Relaxed structures: Y4HfZrO10

In Y4HfZrO10, one O atom in 20 (site 4 of 5) was replaced by N, F or Cl. All runs used one cell of 32 atoms, in which the atoms and the lattice relaxed.

Y4HfZrO10 (P-1), relaxed in r2SCAN:
{"group": "P-1", "cell": {"a": 5.5, "b": 6.493, "c": 7.647, "alpha": 111.19, "beta": 90.21, "gamma": 114.92}, "sites": [["Hf", "1b", 0, 0, 0.5], ["O", "2i", 0.0201, 0.3481, 0.6455], ["O", "2i", 0.1798, 0.0007, 0.7488], ["O", "2i", 0.2532, 0.8499, 0.0423], ["O", "2i", 0.3292, 0.35, 0.148], ["O", "2i", 0.3993, 0.1482, 0.4559], ["Y", "2i", 0.3542, 0.7204, 0.7475], ["Y", "2i", 0.3659, 0.7219, 0.2495], ["Zr", "1a", 0, 0, 0]]}

Y4HfZrO10 (P-1), relaxed in PBEsol:
{"group": "P-1", "cell": {"a": 5.473, "b": 6.463, "c": 7.611, "alpha": 111.17, "beta": 90.19, "gamma": 114.93}, "sites": [["Hf", "1b", 0, 0, 0.5], ["O", "2i", 0.0213, 0.3491, 0.6465], ["O", "2i", 0.181, 0.0005, 0.749], ["O", "2i", 0.255, 0.8516, 0.0436], ["O", "2i", 0.3286, 0.3504, 0.1484], ["O", "2i", 0.4002, 0.1472, 0.455], ["Y", "2i", 0.3553, 0.7217, 0.7492], ["Y", "2i", 0.366, 0.7228, 0.2508], ["Zr", "1a", 0, 0, 0]]}

Y4HfZrO10 (P-1), relaxed in HSE06:
{"group": "P-1", "cell": {"a": 5.499, "b": 6.47, "c": 7.644, "alpha": 111.02, "beta": 90.17, "gamma": 115.05}, "sites": [["Hf", "1b", 0, 0, 0.5], ["O", "2i", 0.0231, 0.3492, 0.6469], ["O", "2i", 0.1809, 0.0005, 0.7492], ["O", "2i", 0.2536, 0.8514, 0.0437], ["O", "2i", 0.3265, 0.35, 0.1483], ["O", "2i", 0.3999, 0.1476, 0.4552], ["Y", "2i", 0.3572, 0.7223, 0.7508], ["Y", "2i", 0.3646, 0.723, 0.252], ["Zr", "1a", 0, 0, 0]]}

Y4HfZrO10 (P-1), relaxed in HISS:
{"group": "P-1", "cell": {"a": 5.491, "b": 6.465, "c": 7.626, "alpha": 111.18, "beta": 90.17, "gamma": 115.03}, "sites": [["Hf", "1b", 0, 0, 0.5], ["O", "2i", 0.0228, 0.3488, 0.6471], ["O", "2i", 0.1807, 0.0004, 0.7492], ["O", "2i", 0.2541, 0.8523, 0.0435], ["O", "2i", 0.3265, 0.3497, 0.1484], ["O", "2i", 0.3995, 0.1468, 0.4553], ["Y", "2i", 0.3571, 0.7223, 0.7498], ["Y", "2i", 0.3648, 0.7231, 0.2511], ["Zr", "1a", 0, 0, 0]]}

N substituting for O (site 4 of 5) in Y4HfZrO10 (P-1), 1 in 20, spin-polarized, relaxed in r2SCAN:
32
Lattice="2.7617 5.9261 -0.0013 2.7652 -2.8952 -7.0146 -5.4769 3.0106 -6.9855" pbc="T T T"
O -1.87 1.73 -12.952
O -0.932 5.245 -12.248
O 0.872 2.891 -11.482
O -0.938 -0.425 -10.839
Hf 0.024 4.518 -10.493
O -1.76 3.503 -10.175
O -0.865 6.143 -9.54
Y 0.02 -0.56 -8.78
Y -2.854 2.11 -8.836
Y 2.707 2.107 -8.774
O 1.015 3.785 -8.754
Y -2.77 5.418 -8.719
N -0.796 1.436 -8.103
O 3.746 4.057 -7.282
O -1.737 4.166 -7.213
Zr 5.52 3.026 -7.006
Zr 0.035 3.091 -6.975
O -3.658 2.004 -6.727
O 1.863 2.06 -6.674
O 0.939 4.707 -5.96
Y 2.799 0.624 -5.269
O -0.966 2.216 -5.283
Y -2.7 3.909 -5.212
Y 2.832 3.909 -5.211
Y 0.02 6.538 -5.245
O 0.906 -0.141 -4.458
O 1.798 2.504 -3.819
Hf 0.017 1.487 -3.515
O 0.981 6.407 -3.18
O -0.828 3.117 -2.523
O 0.977 0.787 -1.748
O 1.905 4.308 -1.044

N substituting for O (site 4 of 5) in Y4HfZrO10 (P-1), 1 in 20, spin-polarized, relaxed in PBEsol:
32
Lattice="2.7455 5.8934 -0.0005 2.7493 -2.8803 -6.9796 -5.4573 2.999 -6.9568" pbc="T T T"
O -1.877 1.726 -12.892
O -0.946 5.227 -12.19
O 0.853 2.88 -11.445
O -0.931 -0.419 -10.79
Hf 0.016 4.5 -10.445
O -1.766 3.49 -10.123
O -0.861 6.118 -9.482
Y -2.83 2.105 -8.771
Y 0.014 -0.553 -8.743
Y 2.69 2.098 -8.718
O 1.009 3.759 -8.715
Y -2.762 5.392 -8.69
N -0.79 1.426 -8.056
O 3.714 4.025 -7.26
O -1.749 4.126 -7.2
Zr 5.486 3.007 -6.971
Zr 0.026 3.07 -6.946
O -3.644 2.004 -6.683
O 1.853 2.056 -6.631
O 0.925 4.688 -5.94
O -0.973 2.21 -5.26
Y 2.782 0.623 -5.234
Y -2.699 3.89 -5.203
Y 2.807 3.887 -5.201
Y 0.015 6.506 -5.214
O 0.891 -0.138 -4.454
O 1.795 2.487 -3.806
Hf 0.015 1.476 -3.496
O 0.966 6.371 -3.163
O -0.824 3.104 -2.507
O 0.977 0.779 -1.739
O 1.893 4.28 -1.035

N substituting for O (site 4 of 5) in Y4HfZrO10 (P-1), 1 in 20, spin-polarized, relaxed in HSE06:
32
Lattice="2.7551 5.8929 0.0075 2.7587 -2.8895 -7.0263 -5.4927 2.9968 -7.0051" pbc="T T T"
O -1.909 1.718 -12.987
O -0.965 5.226 -12.265
O 0.831 2.872 -11.527
O -0.946 -0.429 -10.868
Hf 0.002 4.491 -10.51
O -1.785 3.48 -10.193
O -0.862 6.108 -9.528
Y 0.022 -0.572 -8.822
Y -2.844 2.099 -8.814
Y 2.71 2.084 -8.752
O 1.001 3.747 -8.768
Y -2.78 5.388 -8.756
N -0.791 1.405 -8.105
O 3.728 4.011 -7.307
O -1.765 4.109 -7.257
Zr 5.506 2.999 -7.011
Zr 0.021 3.071 -6.985
O -3.68 2 -6.725
O 1.845 2.05 -6.668
O 0.896 4.676 -5.962
Y 2.785 0.616 -5.257
O -0.982 2.219 -5.286
Y -2.731 3.892 -5.257
Y 2.801 3.887 -5.246
Y -0.001 6.507 -5.227
O 0.877 -0.135 -4.498
O 1.8 2.491 -3.823
Hf 0.014 1.481 -3.522
O 0.965 6.372 -3.175
O -0.812 3.098 -2.504
O 0.982 0.768 -1.754
O 1.911 4.277 -1.029

N substituting for O (site 4 of 5) in Y4HfZrO10 (P-1), 1 in 20, spin-polarized, relaxed in HISS:
32
Lattice="2.7518 5.8895 -0.0008 2.7579 -2.8791 -6.999 -5.4814 3.0027 -6.981" pbc="T T T"
O -1.901 1.729 -12.937
O -0.957 5.236 -12.228
O 0.836 2.886 -11.488
O -0.94 -0.421 -10.828
Hf 0.008 4.501 -10.477
O -1.778 3.499 -10.16
O -0.857 6.116 -9.503
Y 0.026 -0.564 -8.786
Y -2.838 2.114 -8.792
Y 2.711 2.098 -8.732
O 1.005 3.759 -8.741
Y -2.77 5.392 -8.726
N -0.789 1.414 -8.081
O 3.725 4.012 -7.285
O -1.758 4.108 -7.235
Zr 5.502 3.007 -6.992
Zr 0.025 3.076 -6.963
O -3.671 2.011 -6.703
O 1.844 2.059 -6.651
O 0.896 4.673 -5.941
O -0.978 2.223 -5.268
Y 2.784 0.625 -5.245
Y -2.722 3.89 -5.235
Y 2.803 3.887 -5.225
Y 0.001 6.512 -5.222
O 0.88 -0.129 -4.479
O 1.799 2.488 -3.814
Hf 0.015 1.485 -3.512
O 0.967 6.378 -3.173
O -0.809 3.097 -2.497
O 0.98 0.772 -1.747
O 1.91 4.28 -1.035

F substituting for O (site 4 of 5) in Y4HfZrO10 (P-1), 1 in 20, spin-polarized, relaxed in r2SCAN:
32
Lattice="2.7417 5.9257 -0.0215 2.7501 -2.8725 -6.9245 -5.4719 3.0514 -6.9312" pbc="T T T"
O -1.946 1.662 -12.772
O -0.967 5.375 -12.083
O 0.848 2.929 -11.466
O -0.886 -0.448 -10.706
Hf -0.007 4.552 -10.421
O -1.773 3.579 -10.173
O -0.69 6.164 -9.357
Y -2.965 2.299 -8.817
Y -0.013 -0.552 -8.657
Y 2.67 2.099 -8.718
O 1.002 3.752 -8.699
Y -2.71 5.612 -8.598
F -0.914 1.442 -8.07
O -1.762 4.075 -7.257
O 3.639 3.992 -7.247
Zr 0.075 3.2 -6.88
O 1.609 1.866 -6.738
O -3.613 2.037 -6.636
O 0.995 4.735 -5.971
Y 2.948 0.634 -5.448
O -0.938 2.259 -5.256
Y -2.739 3.883 -5.198
Y 0.034 6.582 -5.188
Y 2.954 4.032 -5.084
O 1.035 -0.029 -4.376
O 1.761 2.791 -3.688
Hf 0.083 1.595 -3.48
O 1.046 6.407 -3.145
O -0.968 3.166 -2.569
O 0.992 0.984 -1.703
O 1.53 4.052 -0.616
Zr 2.721 5.821 -0.1

F substituting for O (site 4 of 5) in Y4HfZrO10 (P-1), 1 in 20, spin-polarized, relaxed in PBEsol (doubtful: this method may have relaxed the cell to another structure than the given one):
32
Lattice="2.7563 5.8928 -0.0333 2.7581 -2.8398 -6.9696 -5.4485 3.0238 -6.9638" pbc="T T T"
Zr 0.058 6.071 -13.949
O -1.839 1.806 -12.918
O -0.945 5.269 -12.202
O 0.873 2.925 -11.478
O -0.915 -0.356 -10.78
Hf 0.033 4.541 -10.475
O -1.747 3.543 -10.126
O -0.788 6.179 -9.474
Y 0.051 -0.539 -8.776
Y -2.889 2.228 -8.761
Y 2.744 2.159 -8.709
O 1.02 3.808 -8.732
Y -2.715 5.435 -8.732
F -0.851 1.404 -8.066
O -1.771 4.013 -7.315
O 3.658 4.019 -7.317
Zr 0.095 3.183 -6.914
O -3.594 2.027 -6.658
O 1.79 1.99 -6.686
O 0.957 4.721 -5.979
O -0.937 2.228 -5.279
Y -2.682 3.878 -5.255
Y 2.801 0.644 -5.236
Y 2.891 3.91 -5.218
Y 0.022 6.55 -5.202
O 0.915 -0.125 -4.407
O 1.81 2.545 -3.826
Hf 0.034 1.536 -3.511
O 0.973 6.443 -3.164
O -0.85 3.149 -2.523
O 0.983 0.828 -1.748
O 1.9 4.254 -1.034

F substituting for O (site 4 of 5) in Y4HfZrO10 (P-1), 1 in 20, spin-polarized, relaxed in HSE06:
32
Lattice="2.7346 5.8987 -0.0131 2.737 -2.8665 -6.9398 -5.4979 3.0461 -6.9678" pbc="T T T"
O -1.981 1.671 -12.847
O -1.014 5.346 -12.125
O 0.801 2.92 -11.507
O -0.923 -0.433 -10.746
Hf -0.052 4.531 -10.454
O -1.818 3.546 -10.208
O -0.736 6.138 -9.381
Y -2.967 2.272 -8.801
Y -0.015 -0.573 -8.724
Y 2.655 2.094 -8.702
O 0.967 3.732 -8.722
Y -2.752 5.581 -8.645
F -0.904 1.411 -8.073
O 3.63 3.971 -7.28
O -1.788 4.054 -7.297
Zr 0.048 3.195 -6.896
O 1.631 1.933 -6.705
O -3.625 2.043 -6.641
O 0.94 4.719 -5.976
Y 2.917 0.624 -5.431
O -0.96 2.273 -5.265
Y -2.778 3.881 -5.247
Y 0.003 6.565 -5.18
Y 2.906 3.992 -5.143
O 0.975 -0.032 -4.45
O 1.764 2.76 -3.698
Hf 0.078 1.584 -3.498
O 1.009 6.397 -3.143
O -0.942 3.15 -2.545
O 0.997 0.939 -1.729
O 1.542 4.043 -0.634
Zr 2.721 5.788 -0.091

F substituting for O (site 4 of 5) in Y4HfZrO10 (P-1), 1 in 20, spin-polarized, relaxed in HISS:
32
Lattice="2.7303 5.8945 -0.0221 2.7301 -2.8526 -6.9046 -5.4911 3.0553 -6.9451" pbc="T T T"
O -1.977 1.686 -12.792
O -1.017 5.369 -12.077
O 0.792 2.942 -11.47
O -0.926 -0.419 -10.693
Hf -0.054 4.548 -10.417
O -1.821 3.573 -10.172
O -0.734 6.146 -9.338
Y -2.965 2.291 -8.775
Y -0.025 -0.562 -8.673
Y 2.655 2.104 -8.676
O 0.965 3.738 -8.696
Y -2.752 5.585 -8.609
F -0.9 1.438 -8.049
O 3.622 3.971 -7.256
O -1.788 4.054 -7.274
Zr 0.043 3.197 -6.88
O 1.628 1.949 -6.679
O -3.618 2.055 -6.617
O 0.939 4.727 -5.972
Y 2.917 0.632 -5.421
O -0.959 2.278 -5.25
Y -2.772 3.88 -5.224
Y 0.004 6.568 -5.178
Y 2.894 3.997 -5.123
O 0.975 -0.02 -4.433
O 1.749 2.778 -3.676
Hf 0.076 1.589 -3.486
O 1.01 6.397 -3.146
O -0.952 3.15 -2.54
O 0.998 0.948 -1.724
O 1.531 4.032 -0.623
Zr 2.718 5.782 -0.097

Cl substituting for O (site 4 of 5) in Y4HfZrO10 (P-1), 1 in 20, relaxed in r2SCAN:
32
Lattice="2.7515 6.0399 0.0722 2.7611 -3.0392 -7.0408 -5.4519 2.9803 -6.9302" pbc="T T T"
Zr -2.681 -0.036 -13.933
O -1.937 1.611 -12.809
O -0.927 4.996 -12.241
O 0.881 2.771 -11.394
O -0.943 -0.669 -10.89
Hf 0.015 4.373 -10.433
O -1.826 3.45 -9.988
O -0.964 6.144 -9.782
Y -3.41 2.092 -9.043
Y 0.105 -0.884 -8.897
Y 2.827 1.975 -8.707
O 0.989 3.752 -8.656
Y -2.698 5.331 -8.65
Cl -1.096 1.206 -7.975
O 3.631 3.898 -7.216
O -1.498 4.438 -6.991
Zr 0.214 3.281 -6.761
O 1.765 1.837 -6.735
O -3.559 2.119 -6.693
O 1.116 4.702 -5.727
Y 2.772 0.572 -5.208
O -0.934 2.277 -5.233
Y -2.696 3.915 -5.151
Y 0.002 6.618 -5.212
Y 3.09 3.872 -4.99
O 0.963 -0.242 -4.164
O 1.817 2.462 -3.881
Hf 0.014 1.582 -3.509
O 0.971 6.539 -3.102
O -0.85 3.198 -2.533
O 0.897 1.017 -1.676
O 2.201 4.446 -1.226

Cl substituting for O (site 4 of 5) in Y4HfZrO10 (P-1), 1 in 20, relaxed in PBEsol:
32
Lattice="2.7348 6.0055 0.0717 2.7492 -3.0239 -7.0071 -5.4161 2.9621 -6.8909" pbc="T T T"
Zr -2.656 -0.039 -13.859
O -1.939 1.589 -12.724
O -0.922 4.957 -12.189
O 0.883 2.749 -11.351
O -0.924 -0.671 -10.837
Hf 0.024 4.338 -10.382
O -1.818 3.426 -9.928
O -0.95 6.113 -9.756
Y -3.4 2.08 -8.99
Y 0.102 -0.875 -8.848
Y 2.83 1.963 -8.651
O 0.993 3.717 -8.614
Y -2.666 5.297 -8.617
Cl -1.101 1.2 -7.926
O 3.606 3.862 -7.182
O -1.483 4.412 -6.959
O 1.755 1.814 -6.702
O -3.53 2.112 -6.65
Zr 0.222 3.259 -6.723
O 1.124 4.677 -5.693
Y 2.75 0.567 -5.17
O -0.934 2.265 -5.209
Y 0.009 6.578 -5.18
Y -2.679 3.888 -5.132
Y 3.088 3.847 -4.961
O 0.953 -0.241 -4.129
O 1.816 2.447 -3.869
Hf 0.01 1.582 -3.484
O 0.96 6.502 -3.079
O -0.856 3.194 -2.517
O 0.896 1.024 -1.655
O 2.222 4.432 -1.24

Cl substituting for O (site 4 of 5) in Y4HfZrO10 (P-1), 1 in 20, relaxed in HSE06:
32
Lattice="2.7494 6.0173 0.0797 2.7507 -3.0328 -7.0425 -5.4596 2.9661 -6.9395" pbc="T T T"
Zr -2.698 -0.041 -13.947
O -1.968 1.601 -12.821
O -0.953 4.981 -12.246
O 0.86 2.757 -11.422
O -0.95 -0.674 -10.899
Hf 0 4.348 -10.442
O -1.841 3.424 -10.002
O -0.964 6.11 -9.774
Y -3.428 2.075 -9.044
Y 0.089 -0.888 -8.909
Y 2.834 1.956 -8.68
O 0.975 3.729 -8.661
Y -2.701 5.303 -8.666
Cl -1.112 1.192 -7.968
O 3.619 3.876 -7.222
O -1.514 4.395 -7.01
Zr 0.199 3.265 -6.769
O 1.751 1.833 -6.726
O -3.571 2.11 -6.69
O 1.093 4.679 -5.734
Y 2.761 0.57 -5.198
O -0.936 2.275 -5.228
Y -2.717 3.901 -5.181
Y -0.003 6.599 -5.197
Y 3.07 3.862 -5.004
O 0.956 -0.246 -4.164
O 1.818 2.457 -3.875
Hf 0.013 1.583 -3.501
O 0.967 6.513 -3.092
O -0.849 3.183 -2.509
O 0.903 1.011 -1.672
O 2.218 4.427 -1.215
